Relaxed structures: ScGaN2

Films of ScGaN2 with (10-10) faces were cut to different thicknesses. Each has the bulk's composition, and bare surfaces. Indices refer to the conventional cell of the ordered crystal (R-3m). On the cubic axes of the simpler crystal in which Sc and Ga aren't told apart, (10-10) is of the type {211}. The in-plane lattice was held at the bulk's, and all atoms relaxed.

The (10-10) surface of ScGaN2 (R-3m), 5.4 Å film, relaxed in PBEsol:
24
Lattice="3.1051 0 0 0 14.7517 0 0 0 17.4819" pbc="T T F"
N 0 8.923 4.884
Ga 1.553 10.06 5.042
Sc 1.553 7.487 5.743
N 0 6.373 6.534
N 1.553 11.231 6.471
Ga 0 4.624 7.174
Ga 0 9.998 7.511
Sc 0 12.603 7.476
N 1.553 3.723 7.562
N 1.553 8.577 7.673
Sc 0 7.407 8.375
N 1.553 13.485 8.448
N 0 11.101 9.034
Sc 1.553 2.427 9.107
N 0 1.257 9.809
N 0 6.112 9.92
Sc 1.553 11.983 10.005
Ga 1.553 14.588 9.971
Ga 1.553 5.21 10.307
N 1.553 3.461 10.948
N 0 13.355 11.011
Sc 0 2.347 11.739
Ga 0 14.526 12.44
N 1.553 0.911 12.598
